Relaxed structures: Y3Cu2Zn4

Films of Y3Cu2Zn4 with (001) faces were cut to different thicknesses. Each has the bulk's composition, and bare surfaces. Indices refer to the conventional cell of the ordered crystal (C2/m). The in-plane lattice was held at the bulk's, and all atoms relaxed.

The (001) surface of Y3Cu2Zn4 (C2/m), 15.1 Å film, relaxed in r2SCAN:
18
Lattice="5.6439 0.0324 0 -1.6733 3.9787 0 0 0 26.2233" pbc="T T F"
Y 4.452 1.872 6.593
Zn 1.677 3.046 6.787
Cu 1.58 0.664 7.402
Zn 3.47 3.801 8.568
Zn 3.387 1.424 9.431
Y 0.567 2.58 9.523
Cu 2.12 0.892 11.606
Y 3.204 3.689 11.665
Zn 0.46 2.535 12.49
Zn 3.992 1.679 13.734
Y 1.248 0.525 14.558
Cu 2.332 3.322 14.617
Y 3.885 1.634 16.7
Zn 1.066 2.789 16.792
Zn 0.982 0.413 17.655
Cu 2.873 3.549 18.821
Zn 2.776 1.167 19.436
Y 0 2.341 19.63

The (001) surface of Y3Cu2Zn4 (C2/m), 15.1 Å film, relaxed in PBEsol:
18
Lattice="5.5739 -0.0001 0 -1.6755 3.9839 0 0 0 26.2233" pbc="T T F"
Y 4.426 1.861 6.701
Zn 1.68 3.051 6.879
Cu 1.604 0.675 7.499
Zn 3.445 3.793 8.644
Zn 3.355 1.411 9.488
Y 0.577 2.587 9.596
Cu 2.126 0.894 11.659
Y 3.19 3.686 11.678
Zn 0.476 2.545 12.535
Zn 3.897 1.639 13.689
Y 1.183 0.498 14.545
Cu 2.247 3.289 14.565
Y 3.796 1.596 16.628
Zn 1.018 2.772 16.736
Zn 0.928 0.39 17.579
Cu 2.769 3.509 18.725
Zn 2.693 1.132 19.345
Y -0.053 2.322 19.523

The (001) surface of Y3Cu2Zn4 (C2/m), 22.7 Å film, relaxed in r2SCAN:
27
Lattice="5.6439 0.0324 0 -1.6733 3.9787 0 0 0 33.7944" pbc="T T F"
Y 4.494 1.89 6.473
Zn 1.72 3.064 6.663
Cu 1.608 0.676 7.275
Zn 3.493 3.81 8.476
Zn 3.396 1.428 9.318
Y 0.571 2.582 9.393
Cu 2.007 0.844 11.401
Y 3.087 3.64 11.633
Zn 0.341 2.485 12.322
Zn 4.066 1.71 13.85
Y 1.249 0.525 14.351
Cu 2.349 3.329 14.654
Zn 0.716 2.642 16.414
Y 3.526 1.483 16.897
Zn 0.692 0.291 17.38
Cu 3.029 3.615 19.141
Y 0.159 2.408 19.444
Zn 2.986 1.256 19.945
Zn 1.067 0.449 21.473
Y 2.291 3.305 22.162
Cu -0.599 2.089 22.393
Y 0.836 0.352 24.401
Zn 3.656 1.538 24.476
Zn 1.885 3.134 25.319
Cu -0.2 2.257 26.52
Zn 3.659 3.88 27.132
Y 2.558 1.076 27.321

The (001) surface of Y3Cu2Zn4 (C2/m), 22.7 Å film, relaxed in PBEsol:
27
Lattice="5.5739 -0.0001 0 -1.6755 3.9839 0 0 0 33.7944" pbc="T T F"
Y 4.48 1.884 6.67
Zn 1.736 3.074 6.847
Cu 1.647 0.693 7.463
Zn 3.487 3.811 8.63
Zn 3.385 1.424 9.455
Y 0.604 2.598 9.562
Cu 2.078 0.874 11.571
Y 3.133 3.662 11.699
Zn 0.429 2.525 12.476
Zn 3.963 1.667 13.851
Y 1.179 0.496 14.438
Cu 2.27 3.299 14.636
Zn 0.697 2.637 16.416
Y 3.474 1.461 16.897
Zn 0.677 0.285 17.378
Cu 3.002 3.607 19.158
Y 0.194 2.426 19.356
Zn 2.984 1.255 19.944
Zn 0.945 0.397 21.318
Y 2.139 3.244 22.096
Cu -0.704 2.048 22.224
Y 0.769 0.324 24.232
Zn 3.563 1.498 24.339
Zn 1.784 3.095 25.164
Cu -0.274 2.229 26.332
Zn 3.536 3.831 26.947
Y 2.468 1.038 27.124
